Relaxed structures: Ga7PAs6

In Ga7PAs6, every Ga atom was replaced by Al or In. Each began in the structure of Ga7PAs6, and the atoms and the lattice relaxed within its symmetry.

Ga7PAs6 (R3m), relaxed in PBE:
{"group": "R3m", "cell": {"a": 4.039, "c": 69.215}, "sites": [["As", "3a", 0, 0, 0.1069], ["As", "3a", 0, 0, 0.251], ["As", "3a", 0, 0, 0.3923], ["As", "3a", 0, 0, 0.5363], ["As", "3a", 0, 0, 0.6776], ["As", "3a", 0, 0, 0.8216], ["Ga", "3a", 0, 0, 0.1429], ["Ga", "3a", 0, 0, 0.2869], ["Ga", "3a", 0, 0, 0.4282], ["Ga", "3a", 0, 0, 0.5722], ["Ga", "3a", 0, 0, 0.7135], ["Ga", "3a", 0, 0, 0.8575], ["Ga", "3a", 0, 0, 0.9988], ["P", "3a", 0, 0, 0.9643]]}

Al7PAs6 (R3m), held on the lattice of Ga7PAs6, relaxed in PBE:
{"group": "R3m", "cell": {"a": 4.039, "c": 69.215}, "sites": [["Al", "3a", 0, 0, 0.0012], ["Al", "3a", 0, 0, 0.1425], ["Al", "3a", 0, 0, 0.2865], ["Al", "3a", 0, 0, 0.4278], ["Al", "3a", 0, 0, 0.5718], ["Al", "3a", 0, 0, 0.7131], ["Al", "3a", 0, 0, 0.8571], ["As", "3a", 0, 0, 0.1784], ["As", "3a", 0, 0, 0.3224], ["As", "3a", 0, 0, 0.4637], ["As", "3a", 0, 0, 0.6077], ["As", "3a", 0, 0, 0.749], ["As", "3a", 0, 0, 0.893], ["P", "3a", 0, 0, 0.0358]]}
